Relaxed structures: Sc2InGaO6

Biaxial strain was applied to Sc2InGaO6 in the (0001) plane. Positive strain is tensile. The atoms and the rest of the lattice relaxed, so that the only stress is the imposed one.

Sc2InGaO6 (R3), +0.5% biaxial strain in the (0001) plane, relaxed in r2SCAN (VASP):
{"group": "R3", "cell": {"a": 5.329, "c": 14.136}, "sites": [["Ga", "3a", 0, 0, 0.6469], ["In", "3a", 0, 0, 0.1407], ["O", "9b", 0.0131, 0.3634, 0.9191], ["O", "9b", 0.0484, 0.6737, 0.4143], ["Sc", "3a", 0, 0, 0.3543], ["Sc", "3a", 0, 0, 0.8579]]}

Sc2InGaO6 (R3), +0.5% biaxial strain in the (0001) plane, relaxed in PBEsol (VASP):
{"group": "R3", "cell": {"a": 5.315, "c": 14.084}, "sites": [["Ga", "3a", 0, 0, 0.6462], ["In", "3a", 0, 0, 0.1401], ["O", "9b", 0.0144, 0.3627, 0.9192], ["O", "9b", 0.0499, 0.6761, 0.4145], ["Sc", "3a", 0, 0, 0.3544], ["Sc", "3a", 0, 0, 0.858]]}

Sc2InGaO6 (R3), +1% biaxial strain in the (0001) plane, relaxed in r2SCAN (VASP):
{"group": "R3", "cell": {"a": 5.355, "c": 14.07}, "sites": [["Ga", "3a", 0, 0, 0.3535], ["In", "3a", 0, 0, 0.8597], ["O", "9b", 0.0068, 0.7151, 0.2523], ["O", "9b", 0.0304, 0.3467, 0.4142], ["Sc", "3a", 0, 0, 0.1419], ["Sc", "3a", 0, 0, 0.6452]]}

Sc2InGaO6 (R3), +1% biaxial strain in the (0001) plane, relaxed in PBEsol (VASP):
{"group": "R3", "cell": {"a": 5.342, "c": 14.017}, "sites": [["Ga", "3a", 0, 0, 0.3541], ["In", "3a", 0, 0, 0.8603], ["O", "9b", 0.0091, 0.7166, 0.2521], ["O", "9b", 0.0297, 0.348, 0.4141], ["Sc", "3a", 0, 0, 0.1418], ["Sc", "3a", 0, 0, 0.6452]]}

Sc2InGaO6 (R3), +1.5% biaxial strain in the (0001) plane, relaxed in r2SCAN (VASP):
{"group": "R3", "cell": {"a": 5.382, "c": 14.006}, "sites": [["Ga", "3a", 0, 0, 0.3539], ["In", "3a", 0, 0, 0.8601], ["O", "9b", 0.0065, 0.7152, 0.2523], ["O", "9b", 0.0307, 0.347, 0.4142], ["Sc", "3a", 0, 0, 0.1418], ["Sc", "3a", 0, 0, 0.6448]]}

Sc2InGaO6 (R3), +1.5% biaxial strain in the (0001) plane, relaxed in PBEsol (VASP):
{"group": "R3", "cell": {"a": 5.368, "c": 13.95}, "sites": [["Ga", "3a", 0, 0, 0.3545], ["In", "3a", 0, 0, 0.8607], ["O", "9b", 0.0089, 0.7167, 0.2521], ["O", "9b", 0.0299, 0.3483, 0.4141], ["Sc", "3a", 0, 0, 0.1417], ["Sc", "3a", 0, 0, 0.6448]]}

Sc2InGaO6 (R3), +1.5% biaxial strain in the (0001) plane, other dimensions held, relaxed in r2SCAN (VASP):
{"group": "R3", "cell": {"a": 5.382, "c": 14.201}, "sites": [["Ga", "3a", 0, 0, 0.3534], ["In", "3a", 0, 0, 0.8596], ["O", "9b", 0.0069, 0.7149, 0.2523], ["O", "9b", 0.03, 0.3468, 0.414], ["Sc", "3a", 0, 0, 0.1425], ["Sc", "3a", 0, 0, 0.6457]]}

Sc2InGaO6 (R3), +1.5% biaxial strain in the (0001) plane, other dimensions held, relaxed in PBEsol (VASP):
{"group": "R3", "cell": {"a": 5.368, "c": 14.153}, "sites": [["Ga", "3a", 0, 0, 0.354], ["In", "3a", 0, 0, 0.86], ["O", "9b", 0.0093, 0.7164, 0.252], ["O", "9b", 0.0292, 0.3481, 0.4139], ["Sc", "3a", 0, 0, 0.1425], ["Sc", "3a", 0, 0, 0.6457]]}
